Relaxed structures: SiC2N4

In SiC2N4, one N atom in 16 was replaced by Ge, Se or Te. All runs used one cell of 28 atoms, in which the atoms and the lattice relaxed.

Ge substituting for N in SiC2N4 (Pn-3m), 1 in 16, spin-polarized, relaxed in r2SCAN:
28
Lattice="6.5506 -0.1908 6.5506 -0.1908 6.5506 6.5506 -6.7414 0 6.7414" pbc="T T T"
C 1.593 1.593 4.962
N 1.284 1.284 6.087
Si -6.668 0.074 6.815
Si 0.313 0.313 7.055
N 5.653 0.852 7.593
N 0.852 5.653 7.593
N -0.655 1.284 8.025
C 4.863 1.492 8.234
C 1.492 4.863 8.234
C -1.779 1.593 8.334
N -2.901 1.899 8.64
N -4.842 3.84 8.64
N 4.072 2.132 8.874
N 2.132 4.072 8.874
Si -3.865 2.876 9.618
Si 3.102 3.102 9.844
N -4.842 1.899 10.581
N -2.897 3.844 10.586
N 2.132 2.132 10.813
N 4.074 4.074 10.815
C -2.2 4.541 11.282
C 4.767 4.767 11.509
C 1.492 1.492 11.605
N 5.461 5.461 12.203
Ge -1.195 5.547 12.288
N 0.852 0.852 12.395
N 1.093 5.896 14.576
C 1.402 4.771 14.885

Ge substituting for N in SiC2N4 (Pn-3m), 1 in 16, spin-polarized, relaxed in r2SCAN+rVV10:
28
Lattice="6.5107 -0.2283 6.5107 -0.2283 6.5107 6.5107 -6.739 0 6.739" pbc="T T T"
C 1.552 1.552 4.92
N 1.26 1.26 6.055
Si -6.636 0.103 6.842
Si 0.292 0.292 7.031
N 5.652 0.845 7.584
N 0.845 5.652 7.584
N -0.684 1.26 7.999
C 4.836 1.467 8.206
C 1.467 4.836 8.206
C -1.819 1.552 8.291
N -2.952 1.84 8.579
N -4.899 3.787 8.579
N 4.018 2.088 8.827
N 2.088 4.018 8.827
Si -3.925 2.814 9.553
Si 3.059 3.059 9.798
N -4.899 1.84 10.526
N -2.956 3.783 10.522
N 2.088 2.088 10.757
N 4.029 4.029 10.768
C -2.259 4.48 11.219
C 4.722 4.722 11.461
C 1.467 1.467 11.575
N 5.415 5.415 12.154
Ge -1.253 5.486 12.225
N 0.845 0.845 12.391
N 1.032 5.827 14.51
C 1.324 4.692 14.802
